Monoclinic Ti2Nb6C4AsP3 from first principles

This crystal was modelled from TiV3C2P2 (P3m1) by replacing 25% of the P by As in an ordered pattern, then replacing V by Nb.

r2SCAN: meta-GGA DFT (our DFT code), gave the structure
HSE06: hybrid DFT (our DFT code), at the r2SCAN geometry
PBEsol: plane-wave DFT (our DFT code), relaxed for itself

Computing times, on virtual CPUs of a shared AMD EPYC server
Method | k-points | One run
r2SCAN (our DFT code) | 10×6×10 | 2.7 min on 8 CPUs
r2SCAN (VASP) | 10×6×10 | not given
PBEsol (our DFT code) | 10×6×10 | 2.7 min on 8 CPUs
r2SCAN+rVV10 (our DFT code) | 10×6×10 | 2.3 min on 6 CPUs
HSE06 (our DFT code) | 10×6×10 | 2.6 min on 16 CPUs
HSE12s (our DFT code) | 10×6×10 | 10 min on 16 CPUs
PBEsol+DMFT (w2dynamics) | 10×6×10 | not given
One run is the wall time to compute the 16-atom cell from scratch, at fixed geometry with those k-points, plus any analysis of its bands, orbitals and charges, which differs between methods. DMFT's k-points and times are for primitive cells, which can have fewer atoms, and one run covers its bands and all the iterations of its loop.

The formation energy's elemental references include diamond-cubic C and orthorhombic P. HSE06 tends to make a metal's bands too wide and its moments too large, so a GGA is often nearer to measurement. The density of states is a broadened average over interpolated bands, and can be 20% or more from the value at the Fermi level itself.

data_Ti2Nb6C4AsP3
_symmetry_space_group_name_H-M 'Cm'
_symmetry_Int_Tables_number 8
_cell_length_a 23.881
_cell_length_b 3.284
_cell_length_c 5.692
_cell_angle_alpha 90
_cell_angle_beta 103.79
_cell_angle_gamma 90
loop_
_atom_site_label
_atom_site_fract_x
_atom_site_fract_y
_atom_site_fract_z
C1 0.6999 0 0.3668
C2 0.1988 0 0.8653
C3 0.9545 0 0.6213
C4 0.4553 0 0.1218
As1 0.3266 0 0.3257
P1 0.8268 0 0.8281
P2 0.0742 0 0.4074
P3 0.5745 0 0.9078
Ti1 0.0021 0 0.0011
Ti2 0.5018 0 0.5025
Nb1 0.1491 0 0.1499
Nb2 0.6487 0 0.648
Nb3 0.2493 0 0.5877
Nb4 0.7481 0 0.0762
Nb5 0.403 0 0.7416
Nb6 0.9042 0 0.2323

Formation energy (eV/atom): r2SCAN gives −0.967, PBEsol gives −0.934
Volume per atom (Å³): r2SCAN gives 13.55, PBEsol gives 13.22
Density of states within 0.4 eV of E_F (states/eV per atom): r2SCAN gives 0.29, HSE06 gives 0.24, PBEsol gives 0.29

It has no band gap in r2SCAN, and the states at the Fermi level are mainly Nb d and Ti d. It has none in HSE06 or HSE12s either. Dynamical mean-field theory (PBEsol+DMFT in w2dynamics; U = 3 eV and J = 0.48 eV on Nb d; U = 3.7 eV and J = 0.57 eV on Ti d; a static U of 2 eV on As p and 2 eV on P p) describes the paramagnet at 600 K. Such results depend on U and J, and some true Mott insulators stay metals. The paramagnet is a Fermi liquid. It has a mass enhancement of 1.1 and no large unscreened d moment.

At 0 K, the machine-learned potential SevenNet-0 finds no imaginary vibration in a supercell of 32 atoms.